Relaxed structures: AsNbO4

Sheets with different numbers of (001) layers were taken from layered AsNbO4, stacked as in the bulk. Indices refer to the conventional cell of the ordered crystal (P-1). Each sheet stands free in vacuum, and its atoms and in-plane lattice relaxed.

AsNbO4 (P-1), relaxed in HSE06+D3 (VASP):
{"group": "P-1", "cell": {"a": 5.096, "b": 5.099, "c": 6.948, "alpha": 101.48, "beta": 102.73, "gamma": 102.06}, "sites": [["As", "2i", 0.1979, 0.5286, 0.8146], ["Nb", "2i", 0.2952, 0.1592, 0.437], ["O", "2i", 0.0233, 0.1986, 0.6301], ["O", "2i", 0.0354, 0.2747, 0.2407], ["O", "2i", 0.3973, 0.5693, 0.6315], ["O", "2i", 0.4682, 0.9027, 0.3176]]}

AsNbO4 (P-1), relaxed in r2SCAN+D3(BJ)-ATM (our DFT code):
{"group": "P-1", "cell": {"a": 5.12, "b": 5.12, "c": 6.85, "alpha": 102.93, "beta": 101.15, "gamma": 102.2}, "sites": [["As", "2i", 0.4729, 0.8026, 0.1812], ["Nb", "2i", 0.1592, 0.2954, 0.436], ["O", "2i", 0.0974, 0.5308, 0.6865], ["O", "2i", 0.1996, 0.0207, 0.6305], ["O", "2i", 0.2753, 0.0336, 0.2348], ["O", "2i", 0.4302, 0.6045, 0.3676]]}

A sheet of AsNbO4 (P-1), 1 layer, relaxed in HSE06+D3 (VASP):
12
Lattice="5.0876 0.0185 0 -1.0653 4.9748 0 0 0 17.181" pbc="T T F"
As 3.222 2.1 6.523
O 4.544 1.035 6.88
O 0.866 3.997 7.396
O 1.984 1.568 7.731
O 3.479 3.422 7.731
Nb 0.599 0.096 8.174
Nb 1.766 3.273 9.007
O 0.38 1.802 9.45
O 2.908 4.94 9.45
O 0.433 4.347 9.785
O 2.908 2.353 10.301
As 4.23 1.288 10.658

A sheet of AsNbO4 (P-1), 1 layer, relaxed in rVV10 (our DFT code):
12
Lattice="5.1803 0.0172 0 -1.0863 5.0652 0 0 0 17.181" pbc="T T F"
As 3.297 2.123 6.494
O 4.653 1.031 6.815
O 0.886 4.065 7.367
O 2.035 1.583 7.739
O 3.556 3.471 7.739
Nb 0.614 0.094 8.164
Nb 1.793 3.335 9.017
O 0.371 1.847 9.442
O 2.944 5.041 9.442
O 0.434 4.43 9.814
O 2.934 2.415 10.366
As 4.29 1.323 10.688

A sheet of AsNbO4 (P-1), 1 layer, relaxed in r2SCAN+D3(BJ) (our DFT code):
12
Lattice="5.1073 0.0127 0 -1.0751 4.9929 0 0 0 17.181" pbc="T T F"
As 3.239 2.098 6.525
O 4.561 1.033 6.869
O 0.875 4.002 7.387
O 2.004 1.559 7.738
O 3.502 3.419 7.738
Nb 0.604 0.094 8.174
Nb 1.766 3.284 9.007
O 0.366 1.819 9.443
O 2.9 4.964 9.443
O 0.42 4.369 9.794
O 2.916 2.358 10.313
As 4.238 1.293 10.656

A sheet of AsNbO4 (P-1), 1 layer, relaxed in r2SCAN+D3(BJ)-ATM (our DFT code):
12
Lattice="5.1092 0.0116 0 -1.0767 4.9945 0 0 0 17.181" pbc="T T F"
As 3.241 2.097 6.527
O 4.563 1.032 6.871
O 0.874 4.003 7.387
O 2.004 1.559 7.739
O 3.502 3.42 7.739
Nb 0.604 0.093 8.175
Nb 1.766 3.285 9.006
O 0.366 1.819 9.442
O 2.9 4.965 9.442
O 0.419 4.37 9.794
O 2.916 2.358 10.31
As 4.238 1.293 10.654

A sheet of AsNbO4 (P-1), 2 layers, relaxed in HSE06+D3 (VASP):
24
Lattice="5.0917 0.0145 0 -1.07 4.9777 0 0 0 23.3825" pbc="T T F"
As 3.149 2.132 6.299
O 4.473 1.069 6.658
O 0.787 4.035 7.172
O 1.91 1.602 7.508
O 3.403 3.458 7.504
Nb 0.523 0.131 7.951
Nb 1.688 3.31 8.78
O 0.309 1.836 9.229
O 2.826 4.979 9.217
O 0.351 4.38 9.561
O 2.837 2.398 10.069
As 4.152 1.323 10.429
As 1.645 0.437 12.953
O 1.89 4.339 13.314
O 4.377 2.358 13.821
O 1.901 1.758 14.165
O -0.673 4.887 14.154
Nb 3.039 3.427 14.602
Nb 0.183 1.614 15.432
O 3.888 0.157 15.874
O 1.325 3.279 15.879
O 3.941 2.702 16.211
O 1.324 0.691 16.724
As 1.578 4.606 17.083

A sheet of AsNbO4 (P-1), 2 layers, relaxed in rVV10 (our DFT code):
24
Lattice="5.1997 0.0089 0 -1.0984 5.0676 0 0 0 23.3825" pbc="T T F"
As 3.298 2.093 6.489
O 4.658 1.005 6.812
O 0.867 4.05 7.362
O 2.027 1.562 7.733
O 3.552 3.445 7.73
Nb 0.601 0.075 8.158
Nb 1.78 3.319 9.004
O 0.361 1.831 9.428
O 2.929 5.022 9.42
O 0.41 4.407 9.81
O 2.922 2.401 10.355
As 4.286 1.308 10.675
As 1.632 0.477 12.708
O 1.898 4.451 13.028
O 4.41 2.446 13.573
O 1.891 1.83 13.963
O -0.741 5.012 13.954
Nb 3.04 3.533 14.379
Nb 0.118 1.7 15.224
O 3.891 0.223 15.65
O 1.268 3.407 15.652
O 3.953 2.803 16.021
O 1.261 0.78 16.571
As 1.522 4.76 16.893

A sheet of AsNbO4 (P-1), 2 layers, relaxed in r2SCAN+D3(BJ) (our DFT code):
24
Lattice="5.1139 0.0076 0 -1.0814 4.9969 0 0 0 23.3825" pbc="T T F"
As 3.19 2.098 6.42
O 4.516 1.038 6.766
O 0.817 4.012 7.281
O 1.951 1.565 7.634
O 3.449 3.425 7.627
Nb 0.55 0.099 8.069
Nb 1.71 3.291 8.898
O 0.32 1.82 9.343
O 2.836 4.976 9.321
O 0.355 4.368 9.689
O 2.872 2.38 10.199
As 4.181 1.295 10.544
As 1.639 0.463 12.838
O 1.867 4.375 13.183
O 4.384 2.387 13.693
O -0.695 4.928 14.04
O 1.903 1.779 14.062
Nb 3.029 3.464 14.485
Nb 0.157 1.652 15.314
O 3.869 0.194 15.748
O 1.29 3.331 15.755
O 3.922 2.743 16.102
O 1.304 0.72 16.617
As 1.549 4.657 16.962

A sheet of AsNbO4 (P-1), 2 layers, relaxed in r2SCAN+D3(BJ)-ATM (our DFT code):
24
Lattice="5.1139 0.0085 0 -1.0805 4.9983 0 0 0 23.3825" pbc="T T F"
As 3.167 2.13 6.36
O 4.492 1.069 6.705
O 0.795 4.043 7.22
O 1.928 1.595 7.573
O 3.427 3.456 7.567
Nb 0.527 0.129 8.008
Nb 1.688 3.322 8.838
O 3.896 0.009 9.263
O 0.295 1.851 9.281
O 0.334 4.4 9.629
O 2.848 2.407 10.14
As 4.16 1.326 10.485
As 1.661 0.434 12.898
O 1.892 4.352 13.243
O 4.406 2.358 13.754
O 1.925 1.751 14.119
O -0.669 4.899 14.102
Nb 3.053 3.436 14.545
Nb 0.18 1.623 15.375
O 3.892 0.164 15.81
O 1.314 3.302 15.815
O 3.945 2.715 16.163
O 1.329 0.691 16.678
As 1.573 4.629 17.023
